Relaxed structures: Pb5Sn2S5Se2

In Pb5Sn2S5Se2, one Pb atom in 15 (site 1 of 5) was replaced by Al, Ga or Bi. All runs used one cell of 42 atoms, in which the atoms and the lattice relaxed.

Pb5Sn2S5Se2 (Cm), relaxed in r2SCAN:
{"group": "Cm", "cell": {"a": 7.329, "b": 4.234, "c": 24.324, "beta": 95.81}, "sites": [["Pb", "2a", 0.0708, 0.5, 0.7122], ["Pb", "2a", 0.1424, 0, 0.428], ["Pb", "2a", 0.2848, 0, 0.8541], ["Pb", "2a", 0.3566, 0.5, 0.5701], ["Pb", "2a", 0.4286, 0, 0.286], ["S", "2a", 0.0712, 0, 0.2139], ["S", "2a", 0.2135, 0, 0.6408], ["S", "2a", 0.2853, 0.5, 0.3563], ["S", "2a", 0.4276, 0.5, 0.783], ["S", "2a", 0.4994, 0, 0.4986], ["Se", "2a", 0.1437, 0.5, 0.9307], ["Se", "2a", 0.3584, 0, 0.075], ["Sn", "2a", 0.0013, 0, 0.0031], ["Sn", "2a", 0.2163, 0.5, 0.148]]}

Al substituting for Pb (site 1 of 5) in Pb5Sn2S5Se2 (Cm), 1 in 15, relaxed in r2SCAN:
42
Lattice="0.0107 -7.3362 0.0065 -6.3383 -3.6588 0.0093 0.0196 2.467 -23.9242" pbc="T T T"
Se -2.084 -6.097 -22.392
Se 0.018 -2.416 -22.155
Se -4.192 -2.411 -22.147
Sn -4.273 -7.387 -20.407
Sn -6.237 -3.715 -20.409
Sn -2.089 -3.574 -20.42
S -6.222 -8.472 -18.817
S -4.291 -4.803 -18.823
S -2.093 -1.3 -18.837
Pb -6.316 -6.095 -17.08
Pb -2.086 -6.101 -17.061
Pb -4.209 -2.429 -17.085
S -4.143 -7.283 -15.367
S -2.093 -3.687 -15.377
S -0.046 0.046 -15.38
Pb -4.202 -4.871 -13.653
Pb 0.015 -4.877 -13.657
Pb -2.1 -1.201 -13.67
S -6.306 -6.096 -11.905
S -2.096 -6.069 -11.944
S -4.234 -2.428 -11.911
Pb -4.256 -7.295 -10.234
Pb -2.101 -3.688 -10.239
Pb -6.285 -3.624 -10.234
S -4.217 -4.871 -8.515
S 0.01 -4.878 -8.522
S -2.105 -1.203 -8.352
Pb -2.1 -6.141 -6.797
Pb -4.179 -2.407 -6.798
Pb -0.034 -2.412 -6.803
S -3.88 -7.515 -4.919
S -2.112 -3.276 -4.932
S -0.325 -0.181 -4.931
Al -2.108 -1.219 -3.623
Pb -6.321 -8.554 -3.453
Pb -4.223 -4.889 -3.456
Se -2.099 -6.411 -1.917
Se -3.961 -2.279 -1.929
Se -0.267 -2.281 -1.936
Sn -0.061 -0.054 -0.057
Sn -4.153 -7.388 -0.041
Sn -2.107 -3.632 -0.016

Al substituting for Pb (site 1 of 5) in Pb5Sn2S5Se2 (Cm), 1 in 15, relaxed in PBEsol:
42
Lattice="0.0072 -7.2355 0.0069 -6.2576 -3.6116 0.0082 0.0156 2.4348 -23.6098" pbc="T T T"
Se -2.063 -6.009 -22.003
Se -4.15 -2.382 -21.892
Se 0.016 -2.386 -21.898
Sn -4.165 -7.224 -20.155
Sn -6.227 -3.604 -20.157
Sn -2.069 -3.587 -20.163
S -6.22 -8.407 -18.593
S -4.171 -4.791 -18.598
S -2.071 -1.201 -18.606
Pb -2.068 -6.013 -16.873
Pb -4.158 -2.393 -16.873
Pb 0.014 -2.397 -16.877
S -4.144 -7.213 -15.179
S -2.071 -3.605 -15.183
S 0 0.017 -15.19
Pb -4.158 -4.806 -13.483
Pb 0.014 -4.81 -13.486
Pb -2.076 -1.191 -13.494
S -6.24 -6.016 -11.764
S -2.072 -6.008 -11.767
S -4.17 -2.4 -11.768
Pb -4.18 -7.208 -10.097
Pb -6.232 -3.588 -10.098
Pb -2.077 -3.621 -10.1
S -4.161 -4.816 -8.39
S 0.006 -4.82 -8.395
S -2.08 -1.189 -8.268
Pb -2.077 -6.025 -6.699
Pb -4.155 -2.392 -6.705
Pb -0.006 -2.396 -6.707
S -3.857 -7.407 -4.859
S -2.084 -3.259 -4.867
S -0.301 -0.176 -4.868
Al -2.083 -1.202 -3.55
Pb -6.25 -8.432 -3.406
Pb -4.166 -4.817 -3.411
Se -2.077 -6.304 -1.858
Se -3.928 -2.262 -1.865
Se -0.239 -2.267 -1.867
Sn -4.17 -7.232 -0.019
Sn -6.252 -3.61 -0.022
Sn -2.082 -3.631 -0.027

Al substituting for Pb (site 1 of 5) in Pb5Sn2S5Se2 (Cm), 1 in 15, relaxed in HSE06:
42
Lattice="-0.0002 -7.2925 -0.0044 -6.3249 -3.6464 -0.0021 0.0006 2.4164 -24.1079" pbc="T T T"
Se -2.105 -6.091 -22.592
Se -4.219 -2.447 -22.343
Se 0 -2.446 -22.348
Sn -4.31 -7.362 -20.574
Sn -6.223 -3.712 -20.575
Sn -2.106 -3.559 -20.571
S -6.238 -8.468 -18.999
S -4.302 -4.823 -18.995
S -2.113 -1.335 -18.977
Pb -2.108 -6.092 -17.18
Pb -4.212 -2.442 -17.224
Pb -0.002 -2.441 -17.224
S -4.152 -7.283 -15.506
S -2.109 -3.69 -15.506
S -0.067 0.007 -15.5
Pb -4.21 -4.87 -13.767
Pb -0.007 -4.87 -13.766
Pb -2.107 -1.213 -13.776
S -2.108 -6.048 -12.06
S -6.3 -6.098 -12.015
S -4.244 -2.452 -12.011
Pb -4.281 -7.27 -10.329
Pb -2.109 -3.707 -10.328
Pb -6.262 -3.623 -10.327
S -6.32 -8.507 -8.602
S -4.223 -4.859 -8.596
S -2.11 -1.226 -8.412
Pb -2.109 -6.153 -6.854
Pb -4.159 -2.402 -6.856
Pb -0.06 -2.401 -6.855
S -3.88 -7.482 -4.97
S -2.111 -3.265 -4.965
S -0.339 -0.195 -4.964
Al -2.11 -1.217 -3.655
Pb -4.214 -4.866 -3.485
Pb -0.001 -4.864 -3.487
Se -2.107 -6.393 -1.971
Se -3.94 -2.272 -1.97
Se -0.276 -2.277 -1.967
Sn -4.153 -7.333 -0.05
Sn -2.104 -3.578 -0.044
Sn -0.059 -0.039 -0.042

Ga substituting for Pb (site 1 of 5) in Pb5Sn2S5Se2 (Cm), 1 in 15, relaxed in r2SCAN (doubtful: the k-mesh, or the interpolation on it, may be too coarse):
42
Lattice="0 -7.2968 -0.0118 -6.3257 -3.6484 -0.0059 -0.0001 2.3935 -24.2389" pbc="T T T"
Se -2.108 -6.069 -22.43
Se -4.212 -2.457 -22.416
Se -0.006 -2.457 -22.416
Sn -4.202 -7.322 -20.785
Sn -2.108 -3.705 -20.795
Sn -0.014 -0.025 -20.773
S -6.313 -8.53 -19.026
S -4.23 -4.881 -19.02
S -2.109 -1.196 -19.005
Pb -2.108 -6.097 -17.412
Pb -4.214 -2.452 -17.415
Pb -0.002 -2.452 -17.415
S -4.215 -7.309 -15.542
S -2.109 -3.645 -15.522
S -0.003 -0.012 -15.53
Pb -4.216 -4.879 -13.937
Pb -0.001 -4.879 -13.937
Pb -2.109 -1.231 -13.94
S -6.312 -6.099 -12.055
S -2.109 -6.082 -12.052
S -4.233 -2.45 -12.049
Pb -4.231 -7.306 -10.47
Pb -6.312 -3.658 -10.465
Pb -2.108 -3.682 -10.457
S -4.211 -4.88 -8.606
S -0.007 -4.88 -8.606
S -2.109 -1.245 -8.482
Pb -6.318 -6.112 -6.993
Pb -2.108 -6.102 -6.98
Pb -4.225 -2.463 -6.988
S -2.109 -3.468 -5.089
S -4.004 -7.443 -5.032
S -0.215 -0.146 -5.019
Ga -2.108 -1.31 -3.881
Pb -6.318 -8.551 -3.557
Pb -4.225 -4.902 -3.551
Se -2.109 -6.094 -1.663
Se -4.151 -2.391 -1.728
Se -0.065 -2.391 -1.727
Sn -4.251 -7.29 -0.086
Sn -2.108 -3.696 -0.083
Sn -6.291 -3.641 -0.08

Ga substituting for Pb (site 1 of 5) in Pb5Sn2S5Se2 (Cm), 1 in 15, relaxed in PBEsol (doubtful: the k-mesh, or the interpolation on it, may be too coarse):
42
Lattice="0 -7.2092 -0.0025 -6.2608 -3.6046 -0.0013 0 2.3947 -23.6924" pbc="T T T"
Se -2.087 -6.01 -22.027
Se -4.166 -2.41 -21.954
Se -0.007 -2.41 -21.954
Sn -4.161 -7.207 -20.257
Sn -2.087 -3.629 -20.257
Sn -0.014 0.002 -20.254
S -6.252 -8.417 -18.659
S -4.182 -4.812 -18.658
S -2.087 -1.2 -18.658
Pb -4.172 -2.411 -16.953
Pb -0.002 -2.411 -16.953
Pb -2.087 -6.013 -16.949
S -4.174 -7.215 -15.245
S -2.087 -3.604 -15.239
S 0 -0.005 -15.242
Pb -4.173 -4.812 -13.549
Pb -0.001 -4.812 -13.549
Pb -2.087 -1.208 -13.548
S -6.253 -6.014 -11.831
S -2.087 -6.005 -11.828
S -4.182 -2.409 -11.83
Pb -4.176 -7.21 -10.147
Pb -6.258 -3.606 -10.146
Pb -2.087 -3.609 -10.143
S -4.17 -4.808 -8.448
S -0.004 -4.808 -8.448
S -2.087 -1.205 -8.353
Pb -6.249 -6.017 -6.746
Pb -2.087 -5.987 -6.733
Pb -4.186 -2.413 -6.745
S -3.992 -7.317 -4.975
S -2.087 -3.412 -4.997
S -0.182 -0.108 -4.972
Pb -6.257 -8.415 -3.459
Pb -4.178 -4.81 -3.457
Ga -2.087 -1.212 -3.544
Se -4.055 -2.333 -1.757
Se -0.119 -2.333 -1.757
Se -2.087 -6.138 -1.745
Sn -4.215 -7.187 -0.035
Sn -2.087 -3.66 -0.047
Sn -6.22 -3.582 -0.034

Bi substituting for Pb (site 1 of 5) in Pb5Sn2S5Se2 (Cm), 1 in 15, relaxed in r2SCAN:
42
Lattice="0.0048 -7.3516 0.044 -6.2854 -3.6717 0.0257 0.0125 2.5965 -24.4268" pbc="T T T"
Sn -4.162 -4.813 -24.28
Sn -2.083 -1.112 -24.279
Sn -0.002 2.537 -24.328
Se -2.08 -5.981 -22.661
Se -6.262 -5.961 -22.579
Se -4.184 -2.283 -22.603
Sn -4.205 -7.336 -20.726
Sn -6.249 -3.66 -20.743
Sn -2.084 -3.599 -20.721
S -6.263 -8.403 -19.182
S -4.187 -4.726 -19.205
S -2.081 -1.123 -19.239
Pb -4.184 -2.383 -17.369
Pb -6.272 -6.058 -17.346
Pb -2.082 -6.063 -17.345
S -4.162 -7.221 -15.69
S -2.084 -3.566 -15.727
S -0.006 0.128 -15.739
Pb -4.18 -4.834 -13.893
Pb 0.011 -4.836 -13.895
Pb -2.087 -1.158 -13.915
S -6.272 -6.024 -12.206
S -2.085 -6.018 -12.218
S -4.187 -2.348 -12.229
Pb -4.192 -7.286 -10.42
Pb -6.268 -3.609 -10.44
Pb -2.087 -3.626 -10.446
S -6.273 -8.489 -8.72
S -4.187 -4.813 -8.744
S -2.089 -1.141 -8.717
Pb -2.087 -6.093 -6.977
Pb -4.183 -2.397 -6.995
Pb 0.003 -2.399 -6.997
S -0.062 0.028 -5.275
S -4.118 -7.322 -5.227
S -2.09 -3.528 -5.239
Pb -4.182 -4.886 -3.529
Pb 0.001 -4.888 -3.531
Bi -2.092 -1.203 -3.508
Se -2.09 -6.16 -1.752
Se -4.126 -2.369 -1.76
Se -0.061 -2.371 -1.766

Bi substituting for Pb (site 1 of 5) in Pb5Sn2S5Se2 (Cm), 1 in 15, relaxed in PBEsol:
42
Lattice="0.0014 -7.2397 0.0321 -6.2199 -3.6186 0.0172 0.0037 2.5195 -24.1046" pbc="T T T"
Sn -6.213 -8.343 -23.963
Sn -4.144 -4.725 -23.98
Sn -2.07 -1.104 -23.993
Se -6.214 -5.933 -22.273
Se -2.069 -5.935 -22.305
Se -4.144 -2.313 -22.289
Sn -4.153 -7.161 -20.481
Sn -6.207 -3.541 -20.495
Sn -2.07 -3.527 -20.489
S -2.07 -1.123 -18.961
S -4.141 -4.74 -18.945
S 0.002 -4.742 -18.946
Pb -2.07 -5.962 -17.166
Pb -4.144 -2.341 -17.181
Pb 0.003 -2.342 -17.181
S -4.14 -7.17 -15.489
S -2.07 -3.546 -15.507
S 0 0.069 -15.522
Pb -4.143 -4.766 -13.757
Pb 0.003 -4.767 -13.758
Pb -2.071 -1.146 -13.773
S -6.214 -5.978 -12.051
S -4.148 -2.358 -12.067
S -2.07 -5.972 -12.049
Pb -2.071 -3.578 -10.35
Pb -4.149 -7.187 -10.331
Pb -6.212 -3.567 -10.346
S -6.216 -8.405 -8.604
S -4.146 -4.785 -8.62
S -2.072 -1.164 -8.595
Pb -6.216 -5.997 -6.918
Pb -2.071 -5.998 -6.921
Pb -4.146 -2.378 -6.935
S -2.072 -3.519 -5.158
S -0.066 -0.015 -5.18
S -4.079 -7.253 -5.147
Pb -4.145 -4.81 -3.497
Pb 0.001 -4.81 -3.497
Bi -2.072 -1.19 -3.491
Se -2.072 -6.08 -1.69
Se -4.099 -2.378 -1.699
Se -0.048 -2.379 -1.701

Bi substituting for Pb (site 1 of 5) in Pb5Sn2S5Se2 (Cm), 1 in 15, relaxed in HSE06:
42
Lattice="-0.0003 -7.3126 0.008 -6.3163 -3.6565 0.0035 -0.002 2.4635 -24.3639" pbc="T T T"
Sn -4.192 -4.873 -24.252
Sn -0.021 2.44 -24.258
Sn -2.107 -1.177 -24.248
Se -2.108 -6.073 -22.677
Se -6.314 -6.065 -22.555
Se -4.218 -2.408 -22.558
Sn -4.257 -7.341 -20.704
Sn -6.271 -3.683 -20.708
Sn -2.106 -3.604 -20.695
S -6.279 -8.477 -19.183
S -4.253 -4.82 -19.186
S -2.108 -1.26 -19.186
Pb -6.317 -6.084 -17.343
Pb -2.107 -6.087 -17.318
Pb -4.212 -2.429 -17.347
S -4.183 -7.282 -15.689
S -2.108 -3.658 -15.7
S -0.033 0.03 -15.697
Pb -4.21 -4.863 -13.887
Pb -0.003 -4.863 -13.887
Pb -2.106 -1.204 -13.893
S -6.309 -6.081 -12.208
S -2.107 -6.065 -12.228
S -4.222 -2.424 -12.211
Pb -4.229 -7.294 -10.441
Pb -2.106 -3.655 -10.444
Pb -6.299 -3.637 -10.445
S -6.315 -8.513 -8.759
S -4.215 -4.857 -8.763
S -2.107 -1.205 -8.697
Pb -2.106 -6.1 -6.996
Pb -4.197 -2.418 -7
Pb -0.014 -2.419 -7
S -4.14 -7.339 -5.259
S -2.107 -3.561 -5.263
S -0.075 -0.027 -5.266
Pb -4.209 -4.871 -3.555
Pb -0.002 -4.87 -3.554
Bi -2.105 -1.21 -3.513
Se -2.106 -6.174 -1.794
Se -4.136 -2.384 -1.792
Se -0.076 -2.385 -1.792
